Relaxed structures: MgCu2SiS4

In MgCu2SiS4, one Mg atom in 4 was replaced by Ge, Se or W. All runs used one cell of 32 atoms, in which the atoms and the lattice relaxed.

MgCu2SiS4 (Pmn21), relaxed in HSE06:
{"group": "Pmn2_1", "cell": {"a": 7.57, "b": 6.47, "c": 6.198}, "sites": [["Cu", "4b", 0.2476, 0.8231, 0.0002], ["Mg", "2a", 0, 0.6545, 0.4897], ["S", "2a", 0, 0.3079, 0.337], ["S", "2a", 0, 0.6368, 0.8876], ["S", "4b", 0.2279, 0.1646, 0.8728], ["Si", "2a", 0, 0.3225, 0.9925]]}

Ge substituting for Mg in MgCu2SiS4 (Pmn21), 1 in 4, relaxed in HSE06:
32
Lattice="0 -6.3671 6.1235 0 6.4413 6.1999 -7.7611 0.0371 6.1617" pbc="T T T"
Mg 0 -2.268 3.082
Cu -1.951 1.185 3.107
S -2.005 -1.075 3.845
S 0 2.082 4.019
Si 0 -4.347 6.174
Cu -5.806 -1.111 6.18
Cu -1.905 -1.135 6.175
Si 0 2.129 6.179
Mg -3.889 2.224 6.255
S 0 -2.313 6.844
S 0 4.163 6.81
S -1.754 -5.31 6.921
S -1.737 1.108 6.91
S -6.007 1.094 6.959
S -3.879 -1.926 7.158
Cu -1.965 1.188 9.222
Si -3.986 -2.011 9.295
Cu -5.81 1.222 9.269
Si -3.775 4.394 9.334
Ge 0 -1.915 9.365
S -3.903 -4.056 9.909
S -3.858 2.348 9.948
S -5.756 -1.038 10.006
S -2.354 -0.948 10.083
S -5.407 5.456 10.121
S 0 1.929 10.235
Cu -5.856 -1.098 12.337
Cu -1.955 -1.074 12.341
Mg -3.872 2.261 12.417
S -6.024 1.145 13.072
S -3.882 -1.889 13.319
Cu -5.796 1.225 15.384

Ge substituting for Mg in MgCu2SiS4 (Pmn21), 1 in 4, relaxed in PBEsol:
32
Lattice="0 -6.2461 6.0635 0 6.3242 6.1447 -7.6762 0.0391 6.1041" pbc="T T T"
Mg 0 -2.227 3.051
Cu -1.918 1.175 3.081
S -1.98 -1.012 3.84
S 0 2.015 3.953
Si 0 -4.272 6.108
Cu -5.742 -1.091 6.128
Cu -1.885 -1.115 6.109
Si 0 2.083 6.121
Mg -3.845 2.174 6.194
S 0 -2.22 6.737
S 0 4.134 6.731
S -1.745 -5.239 6.89
S -5.931 1.046 6.931
S -1.729 1.049 6.879
S -3.827 -1.845 7.063
Cu -1.941 1.171 9.129
Si -3.933 -1.961 9.21
Cu -5.758 1.214 9.185
Ge 0 -1.846 9.251
Si -3.743 4.325 9.25
S -3.855 -4.026 9.789
S -3.821 2.259 9.83
S -5.696 -0.973 9.944
S -2.301 -0.898 10.025
S 0 1.838 10.108
S -5.375 5.388 10.065
Cu -5.791 -1.076 12.213
Cu -1.934 -1.052 12.232
Mg -3.832 2.213 12.298
S -5.947 1.089 12.983
S -3.849 -1.806 13.167
Cu -5.735 1.21 15.233

Ge substituting for Mg in MgCu2SiS4 (Pmn21), 1 in 4, relaxed in r2SCAN:
32
Lattice="0 -6.3017 6.1005 0 6.3864 6.1883 -7.7128 0.0423 6.1444" pbc="T T T"
Mg 0 -2.239 3.071
Cu -1.927 1.182 3.099
S -1.993 -1.04 3.849
S 0 2.056 3.998
Si 0 -4.309 6.141
Cu -1.894 -1.113 6.148
Cu -5.766 -1.092 6.17
Si 0 2.113 6.165
Mg -3.863 2.199 6.237
S 0 -2.261 6.776
S 0 4.155 6.792
S -1.749 -5.268 6.918
S -1.733 1.083 6.914
S -5.964 1.076 6.962
S -3.846 -1.884 7.127
Cu -5.786 1.224 9.244
Cu -1.954 1.175 9.192
Si -3.952 -1.979 9.27
Ge 0 -1.871 9.294
Si -3.761 4.365 9.314
S -3.875 -4.035 9.868
S -3.838 2.309 9.912
S -5.719 -0.998 9.994
S -2.327 -0.917 10.085
S -5.386 5.427 10.128
S 0 1.89 10.187
Cu -5.819 -1.071 12.292
Cu -1.946 -1.049 12.314
Mg -3.85 2.241 12.382
S -5.98 1.126 13.058
S -3.867 -1.842 13.272
Cu -5.759 1.217 15.337

Ge substituting for Mg in MgCu2SiS4 (Pmn21), 1 in 4, relaxed in r2SCAN+rVV10:
32
Lattice="0 -6.2595 6.0744 0 6.352 6.1705 -7.6972 0.0463 6.1225" pbc="T T T"
Mg 0 -2.23 3.058
Cu -1.92 1.184 3.093
S -1.981 -1.029 3.837
S 0 2.069 3.973
Si 0 -4.282 6.119
Cu -5.755 -1.085 6.146
Cu -1.888 -1.108 6.126
Si 0 2.11 6.138
Mg -3.856 2.184 6.219
S 0 -2.239 6.76
S 0 4.145 6.771
S -1.748 -5.235 6.895
S -5.95 1.07 6.943
S -1.729 1.079 6.886
S -3.838 -1.865 7.097
Si -3.951 -1.964 9.237
Cu -5.777 1.231 9.215
Cu -1.948 1.174 9.154
Ge 0 -1.814 9.258
Si -3.746 4.342 9.285
S -3.87 -4.016 9.832
S -3.828 2.29 9.88
S -5.716 -0.983 9.96
S -2.327 -0.907 10.05
S -5.37 5.399 10.098
S 0 1.871 10.151
Cu -5.809 -1.062 12.248
Cu -1.942 -1.039 12.268
Mg -3.841 2.23 12.342
S -5.968 1.125 13.009
S -3.86 -1.819 13.22
Cu -5.75 1.221 15.276

Se substituting for Mg in MgCu2SiS4 (Pmn21), 1 in 4, relaxed in HSE06:
32
Lattice="0 -6.3346 6.1868 0 6.4115 6.2666 -7.7641 0.0385 6.2267" pbc="T T T"
Cu -1.915 1.267 3.085
Mg 0 -2.291 3.564
S -2.1 -0.982 3.819
S 0 2.271 4.169
Si 0 -4.323 6.082
Cu -1.985 -1.09 6.178
S 0 -2.249 6.327
Mg -3.906 2.208 6.27
Cu -5.842 -1.098 6.353
Si 0 2.191 6.419
S -1.734 -5.237 6.963
S -6.03 1.136 7.003
S -1.757 1.099 6.968
S -3.864 -1.929 7.204
S 0 4.156 7.166
Si -3.975 -2.024 9.331
Cu -2.005 1.054 9.287
Cu -5.849 1.305 9.312
Si -3.789 4.349 9.371
Se 0 -1.884 9.874
S -3.928 -4.061 9.975
S -5.664 -0.944 10.046
S -3.836 2.312 10.015
S -2.323 -1.047 10.235
S 0 1.712 10.238
S -5.441 5.326 10.275
Cu -5.779 -1.052 12.405
Mg -3.858 2.247 12.497
Cu -1.922 -1.059 12.579
S -6.007 1.138 13.194
S -3.9 -1.891 13.431
Cu -5.759 1.093 15.514

Se substituting for Mg in MgCu2SiS4 (Pmn21), 1 in 4, relaxed in PBEsol:
32
Lattice="0 -6.2232 6.113 0 6.2838 6.1764 -7.7019 0.0303 6.1447" pbc="T T T"
Cu -1.863 1.253 3.07
Mg 0 -2.244 3.486
S -2.072 -0.923 3.803
S 0 2.157 4.05
Si 0 -4.252 6.026
Cu -1.964 -1.077 6.087
Mg -3.869 2.134 6.182
S 0 -2.173 6.276
Cu -5.784 -1.095 6.255
Si 0 2.129 6.312
S -1.729 -5.179 6.92
S -1.75 1.033 6.915
S -5.973 1.075 6.952
S 0 4.128 7.021
S -3.826 -1.863 7.074
Si -3.945 -1.982 9.208
Cu -1.985 1.018 9.176
Cu -5.839 1.283 9.215
Si -3.757 4.271 9.239
Se 0 -1.837 9.694
S -3.89 -4.041 9.818
S -3.812 2.212 9.85
S -5.63 -0.893 9.947
S -2.295 -1.008 10.139
S 0 1.634 10.083
S -5.407 5.245 10.17
Cu -5.738 -1.047 12.232
Mg -3.833 2.164 12.327
Cu -1.918 -1.064 12.4
S -5.952 1.063 13.06
S -3.876 -1.833 13.218
Cu -5.717 1.048 15.321

Se substituting for Mg in MgCu2SiS4 (Pmn21), 1 in 4, relaxed in r2SCAN:
32
Lattice="0 -6.2951 6.162 0 6.3493 6.2187 -7.7305 0.0271 6.1904" pbc="T T T"
Cu -1.873 1.244 3.082
Mg 0 -2.269 3.521
S -2.084 -0.96 3.818
S 0 2.167 4.109
Si 0 -4.294 6.065
Cu -1.974 -1.086 6.142
Mg -3.886 2.164 6.229
S 0 -2.218 6.307
Cu -5.805 -1.1 6.295
Si 0 2.146 6.371
S -1.731 -5.222 6.954
S -6 1.101 6.982
S -1.756 1.059 6.955
S -3.843 -1.909 7.147
S 0 4.136 7.084
Cu -2.002 1.031 9.244
Si -3.955 -2.01 9.279
Cu -5.857 1.271 9.272
Si -3.775 4.313 9.308
Se 0 -1.924 9.78
S -3.899 -4.059 9.91
S -3.832 2.263 9.939
S -5.647 -0.933 10.009
S -2.317 -1.019 10.195
S 0 1.674 10.167
S -5.414 5.304 10.224
Cu -5.756 -1.058 12.332
Mg -3.845 2.191 12.419
Cu -1.926 -1.073 12.486
S -5.975 1.086 13.146
S -3.888 -1.882 13.338
Cu -5.729 1.058 15.434

Se substituting for Mg in MgCu2SiS4 (Pmn21), 1 in 4, relaxed in r2SCAN+rVV10:
32
Lattice="0 -6.254 6.133 0 6.3151 6.1968 -7.7141 0.0305 6.1649" pbc="T T T"
Cu -1.86 1.254 3.075
Mg 0 -2.253 3.504
S -2.074 -0.946 3.802
S 0 2.182 4.082
Si 0 -4.27 6.041
Cu -1.968 -1.081 6.112
Mg -3.877 2.145 6.205
S 0 -2.2 6.298
Cu -5.794 -1.097 6.271
Si 0 2.143 6.34
S -1.729 -5.191 6.928
S -1.751 1.054 6.924
S -5.985 1.093 6.96
S -3.833 -1.893 7.112
S 0 4.126 7.064
Si -3.953 -1.996 9.239
Cu -1.994 1.026 9.2
Cu -5.854 1.285 9.24
Si -3.761 4.288 9.271
Se 0 -1.858 9.73
S -3.895 -4.042 9.867
S -3.82 2.243 9.899
S -5.64 -0.916 9.966
S 0 1.661 10.123
S -2.315 -1.013 10.159
S -5.399 5.271 10.191
Cu -5.746 -1.051 12.277
Cu -1.92 -1.066 12.436
Mg -3.837 2.175 12.37
S -5.963 1.084 13.088
S -3.881 -1.863 13.277
Cu -5.72 1.056 15.365

W substituting for Mg in MgCu2SiS4 (Pmn21), 1 in 4, spin-polarized, relaxed in HSE06:
32
Lattice="0 -6.548 6.1809 0 6.5022 6.1346 -7.4898 -0.0229 6.1577" pbc="T T T"
Cu -1.932 1.185 3.031
Mg 0 -2.19 3.145
S -2.067 -1.032 3.883
S 0 1.891 4.058
Cu -5.677 -1.209 6.073
Cu -1.78 -1.225 6.187
Si 0 2.005 6.227
Mg -3.745 2.236 6.217
Si 0 -4.446 6.259
S 0 4.068 6.806
S -1.721 -5.524 6.925
S -5.769 1.001 6.902
S -1.731 1.009 6.952
S 0 -2.45 7.091
S -3.758 -2.033 7.135
Cu -5.558 1.162 9.188
Si -3.773 4.427 9.247
Si -3.717 -2.098 9.27
Cu -1.877 1.166 9.252
W 0 -2.44 9.479
S -3.745 -4.13 9.941
S -1.908 -1.071 9.941
S -3.745 2.396 9.917
S -5.582 5.454 9.918
S -5.423 -1.054 10.04
S 0 2.082 10.255
Cu -1.813 -1.232 12.23
Cu -5.71 -1.247 12.345
Mg -3.745 2.213 12.375
S -5.759 0.986 13.109
S -3.732 -2.056 13.293
Cu -5.613 1.144 15.41

W substituting for Mg in MgCu2SiS4 (Pmn21), 1 in 4, spin-polarized, relaxed in PBEsol:
32
Lattice="0 -6.4039 6.1164 0 6.3509 6.0618 -7.4505 -0.0265 6.0891" pbc="T T T"
Cu -1.902 1.197 2.995
Mg 0 -2.104 3.153
S -2.059 -0.953 3.875
S 0 1.82 3.993
Cu -5.66 -1.211 5.99
Cu -1.766 -1.215 6.108
Mg -3.728 2.162 6.138
Si 0 -4.351 6.188
Si 0 1.948 6.177
S 0 4.023 6.751
S -1.714 -5.445 6.877
S -5.737 0.933 6.85
S -1.73 0.941 6.909
S 0 -2.33 7.013
S -3.742 -1.944 7.01
Cu -5.549 1.171 9.084
Si -3.755 4.334 9.133
Si -3.695 -2.044 9.16
Cu -1.865 1.122 9.153
W 0 -2.396 9.363
S -3.74 -4.098 9.8
S -1.849 -1.042 9.847
S -3.71 2.279 9.773
S -5.602 5.335 9.82
S -5.392 -0.979 9.964
S 0 1.983 10.1
Cu -1.79 -1.237 12.079
Cu -5.684 -1.241 12.197
Mg -3.722 2.135 12.227
S -5.72 0.914 12.998
S -3.709 -1.97 13.099
Cu -5.585 1.095 15.242

W substituting for Mg in MgCu2SiS4 (Pmn21), 1 in 4, spin-polarized, relaxed in r2SCAN:
32
Lattice="0 -6.4691 6.1632 0 6.4145 6.107 -7.4795 -0.0273 6.1351" pbc="T T T"
Cu -1.91 1.187 3.023
Mg 0 -2.147 3.159
S -2.065 -0.998 3.889
S 0 1.847 4.043
Cu -5.677 -1.201 6.042
Si 0 -4.389 6.232
Cu -1.784 -1.212 6.156
Si 0 1.978 6.218
Mg -3.741 2.189 6.182
S 0 4.048 6.8
S -1.718 -5.469 6.923
S -5.762 0.973 6.895
S -1.732 0.979 6.948
S 0 -2.369 7.04
S -3.758 -1.99 7.089
Si -3.716 -2.077 9.232
Cu -1.877 1.123 9.221
Cu -5.569 1.16 9.158
Si -3.764 4.364 9.204
W 0 -2.422 9.419
S -3.749 -4.122 9.889
S -1.887 -1.069 9.918
S -3.731 2.32 9.861
S -5.592 5.373 9.89
S -5.414 -1.025 10.024
S 0 2.017 10.194
Cu -1.803 -1.229 12.177
Cu -5.696 -1.239 12.291
Mg -3.739 2.161 12.317
S -5.748 0.952 13.084
S -3.722 -2.017 13.225
Cu -5.603 1.096 15.356

W substituting for Mg in MgCu2SiS4 (Pmn21), 1 in 4, spin-polarized, relaxed in r2SCAN+rVV10:
32
Lattice="0 -6.4404 6.1465 0 6.3811 6.0853 -7.4563 -0.0297 6.1159" pbc="T T T"
Cu -1.906 1.19 3.01
Mg 0 -2.127 3.154
S -2.06 -0.984 3.878
S 0 1.819 4.035
Cu -5.66 -1.204 6.019
Cu -1.775 -1.213 6.133
Si 0 -4.37 6.213
Si 0 1.962 6.204
Mg -3.729 2.171 6.162
S 0 4.029 6.781
S -1.714 -5.451 6.904
S -5.742 0.96 6.873
S -1.73 0.965 6.931
S 0 -2.356 7.02
S -3.745 -1.98 7.063
Cu -5.55 1.16 9.126
Si -3.703 -2.067 9.202
Cu -1.871 1.116 9.193
Si -3.753 4.344 9.172
W 0 -2.425 9.395
S -3.718 2.304 9.831
S -3.739 -4.107 9.862
S -1.878 -1.064 9.887
S -5.579 5.347 9.856
S -5.397 -1.014 9.994
S 0 2.006 10.158
Cu -1.796 -1.233 12.135
Cu -5.682 -1.243 12.248
Mg -3.727 2.142 12.278
S -5.726 0.935 13.047
S -3.711 -2.009 13.179
Cu -5.585 1.086 15.309
